Crystal record: Na2AgTlCl6 (R3)

The starting structure is a calculated one from the Alexandria database (agm004961113).

Method
The geometry is from r2SCAN (500 eV cutoff) under symmetry constraints. Values from the hybrid HSE06, PBEsol and the machine-learned potential PET-OMat-S follow a separate relaxation.

Computing times, on virtual CPUs of a shared AMD EPYC server
Method | k-points | One run
r2SCAN | 5×5×5 | 62 s on 1 CPU
PBEsol | 5×5×5 | 33 s on 1 CPU
r2SCAN+SOC | 5×5×5 | 74 s on 2 CPUs
HSE06 | 3×3×3 | 69 s on 1 CPU
HISS | 3×3×3 | 59 s on 1 CPU
PET-OMat-S | n/a | under 1 s on 1 CPU
One run is the wall time to compute the 10-atom cell from scratch, at fixed geometry with those k-points, plus any analysis of its bands, orbitals and charges, which differs between methods. Semilocal runs correct the energies, forces and stresses of HSE06 and HISS for a coarse k-mesh, and a single run's time leaves them out.

Spin-orbit coupling is left out of the properties listed below, though the crystal holds Tl.

Structure
data_Na2AgTlCl6
_symmetry_space_group_name_H-M 'R3'
_symmetry_Int_Tables_number 146
_cell_length_a 6.886
_cell_length_b 6.886
_cell_length_c 18.401
_cell_angle_alpha 90
_cell_angle_beta 90
_cell_angle_gamma 120
loop_
_atom_site_label
_atom_site_fract_x
_atom_site_fract_y
_atom_site_fract_z
Na1 0 0 0.0011
Na2 0 0 0.4953
Cl1 0.3179 0.3584 0.2703
Cl2 0.3274 0.0355 0.1027
Ag1 0 0 0.2013
Tl1 0 0 0.6942

Na has 6 Cl at 2.76 to 2.88 Å; Tl has 6 Cl at 2.61 to 2.66 Å; Ag has 6 Cl at 2.66 to 2.81 Å.

Stability
At 0 K, r2SCAN finds no imaginary vibration at the zone centre.

Properties
Property | r2SCAN | HSE06 | PBEsol | PET-OMat-S
Band gap (eV) | 1.16 | 2.34 | 0.64 | n/a
Formation energy (eV/atom) | −1.327 | −1.204 | −1.137 | −1.262
Volume per atom (Å³) | 25.19 | 25.76 | 24.73 | 26.26
Bulk modulus (GPa) | n/a | n/a | 30 | 26
Harmonic-mean electron mass (m_e) | 0.595 | n/a | 0.517 | n/a
Shear modulus (GPa) | n/a | n/a | 8 | 7

In r2SCAN the valence edge is mainly Cl p and Ag d; the conduction edge is mainly Cl p and Tl s. The hybrid HISS in a DFT program disagrees on the band gap, giving 2.98 eV.